Relaxed structures: Ga4PAs3

In Ga4PAs3, every Ga atom was replaced by Al or In. Each began in the structure of Ga4PAs3, and the atoms and the lattice relaxed within its symmetry.

Ga4PAs3 (Pmm2), relaxed in r2SCAN (our DFT code):
{"group": "Pmm2", "cell": {"a": 3.969, "b": 7.938, "c": 5.609}, "sites": [["As", "1d", 0.5, 0.5, 0.7498], ["As", "2g", 0, 0.2463, 0.25], ["Ga", "1a", 0, 0, 0.9877], ["Ga", "1b", 0, 0.5, 0.004], ["Ga", "2h", 0.5, 0.2433, 0.5043], ["P", "1c", 0.5, 0, 0.75]]}

Ga4PAs3 (Pmm2), relaxed in AM05 (VASP):
{"group": "Pmm2", "cell": {"a": 3.969, "b": 7.939, "c": 5.608}, "sites": [["As", "1d", 0.5, 0.5, 0.7497], ["As", "2g", 0, 0.2461, 0.25], ["Ga", "1a", 0, 0, 0.987], ["Ga", "1b", 0, 0.5, 0.0041], ["Ga", "2h", 0.5, 0.2428, 0.5045], ["P", "1c", 0.5, 0, 0.7501]]}

Ga4PAs3 (Pmm2), relaxed in r2SCAN+D3(BJ) (VASP):
{"group": "Pmm2", "cell": {"a": 3.951, "b": 7.9, "c": 5.582}, "sites": [["As", "1d", 0.5, 0.5, 0.75], ["As", "2g", 0, 0.2461, 0.25], ["Ga", "1a", 0, 0, 0.9871], ["Ga", "1b", 0, 0.5, 0.0042], ["Ga", "2h", 0.5, 0.2435, 0.5044], ["P", "1c", 0.5, 0, 0.7499]]}

Ga4PAs3 (Pmm2), relaxed in HSE06 (VASP):
{"group": "Pmm2", "cell": {"a": 3.975, "b": 7.952, "c": 5.623}, "sites": [["As", "1d", 0.5, 0.5, 0.7498], ["As", "2g", 0, 0.2462, 0.2499], ["Ga", "1a", 0, 0, 0.9877], ["Ga", "1b", 0, 0.5, 0.004], ["Ga", "2h", 0.5, 0.2433, 0.5043], ["P", "1c", 0.5, 0, 0.75]]}

Al4PAs3 (Pmm2), relaxed in PBEsol (our DFT code):
{"group": "Pmm2", "cell": {"a": 3.977, "b": 7.953, "c": 5.619}, "sites": [["Al", "1a", 0, 0, 0.9877], ["Al", "1b", 0, 0.5, 0.004], ["Al", "2h", 0.5, 0.2434, 0.5042], ["As", "1d", 0.5, 0.5, 0.7495], ["As", "2g", 0, 0.2461, 0.25], ["P", "1c", 0.5, 0, 0.7504]]}

Al4PAs3 (Pmm2), relaxed in AM05 (VASP):
{"group": "Pmm2", "cell": {"a": 3.984, "b": 7.969, "c": 5.63}, "sites": [["Al", "1a", 0, 0, 0.9874], ["Al", "1b", 0, 0.5, 0.004], ["Al", "2h", 0.5, 0.2433, 0.5044], ["As", "1d", 0.5, 0.5, 0.7494], ["As", "2g", 0, 0.246, 0.25], ["P", "1c", 0.5, 0, 0.7505]]}

Al4PAs3 (Pmm2), relaxed in r2SCAN+D3(BJ) (VASP):
{"group": "Pmm2", "cell": {"a": 3.96, "b": 7.921, "c": 5.598}, "sites": [["Al", "1a", 0, 0, 0.988], ["Al", "1b", 0, 0.5, 0.0039], ["Al", "2h", 0.5, 0.2436, 0.5042], ["As", "1d", 0.5, 0.5, 0.7495], ["As", "2g", 0, 0.2462, 0.25], ["P", "1c", 0.5, 0, 0.7503]]}

Al4PAs3 (Pmm2), relaxed in HSE06 (VASP):
{"group": "Pmm2", "cell": {"a": 3.976, "b": 7.954, "c": 5.622}, "sites": [["Al", "1a", 0, 0, 0.9879], ["Al", "1b", 0, 0.5, 0.0039], ["Al", "2h", 0.5, 0.2435, 0.5042], ["As", "1d", 0.5, 0.5, 0.7496], ["As", "2g", 0, 0.2462, 0.25], ["P", "1c", 0.5, 0, 0.7502]]}

In4PAs3 (Pmm2), relaxed in r2SCAN (our DFT code):
{"group": "Pmm2", "cell": {"a": 4.284, "b": 8.569, "c": 6.054}, "sites": [["As", "1d", 0.5, 0.5, 0.7494], ["As", "2g", 0, 0.2465, 0.25], ["In", "1a", 0, 0, 0.9886], ["In", "1b", 0, 0.5, 0.0037], ["In", "2h", 0.5, 0.2441, 0.5039], ["P", "1c", 0.5, 0, 0.7505]]}

In4PAs3 (Pmm2), relaxed in r2SCAN+D3(BJ) (VASP):
{"group": "Pmm2", "cell": {"a": 4.263, "b": 8.529, "c": 6.025}, "sites": [["As", "1d", 0.5, 0.5, 0.7493], ["As", "2g", 0, 0.2464, 0.2499], ["In", "1a", 0, 0, 0.9885], ["In", "1b", 0, 0.5, 0.0038], ["In", "2h", 0.5, 0.244, 0.504], ["P", "1c", 0.5, 0, 0.7505]]}

In4PAs3 (Pmm2), relaxed in HSE06 (VASP):
{"group": "Pmm2", "cell": {"a": 4.279, "b": 8.56, "c": 6.052}, "sites": [["As", "1d", 0.5, 0.5, 0.7495], ["As", "2g", 0, 0.2464, 0.25], ["In", "1a", 0, 0, 0.9886], ["In", "1b", 0, 0.5, 0.0037], ["In", "2h", 0.5, 0.244, 0.504], ["P", "1c", 0.5, 0, 0.7504]]}

Al4PAs3 (Pmm2), held on the lattice of Ga4PAs3, relaxed in r2SCAN (our DFT code):
{"group": "Pmm2", "cell": {"a": 3.969, "b": 7.938, "c": 5.609}, "sites": [["Al", "1a", 0, 0, 0.9883], ["Al", "1b", 0, 0.5, 0.0037], ["Al", "2h", 0.5, 0.2438, 0.5041], ["As", "1d", 0.5, 0.5, 0.7496], ["As", "2g", 0, 0.2463, 0.25], ["P", "1c", 0.5, 0, 0.7503]]}

Al4PAs3 (Pmm2), held on the lattice of Ga4PAs3, relaxed in r2SCAN+D3(BJ) (VASP):
{"group": "Pmm2", "cell": {"a": 3.951, "b": 7.901, "c": 5.58}, "sites": [["Al", "1a", 0, 0, 0.9879], ["Al", "1b", 0, 0.5, 0.0039], ["Al", "2h", 0.5, 0.2436, 0.5042], ["As", "1d", 0.5, 0.5, 0.7495], ["As", "2g", 0, 0.2462, 0.25], ["P", "1c", 0.5, 0, 0.7504]]}

Al4PAs3 (Pmm2), held on the lattice of Ga4PAs3, relaxed in HSE06 (VASP):
{"group": "Pmm2", "cell": {"a": 3.975, "b": 7.952, "c": 5.623}, "sites": [["Al", "1a", 0, 0, 0.9879], ["Al", "1b", 0, 0.5, 0.0039], ["Al", "2h", 0.5, 0.2435, 0.5042], ["As", "1d", 0.5, 0.5, 0.7496], ["As", "2g", 0, 0.2462, 0.25], ["P", "1c", 0.5, 0, 0.7502]]}
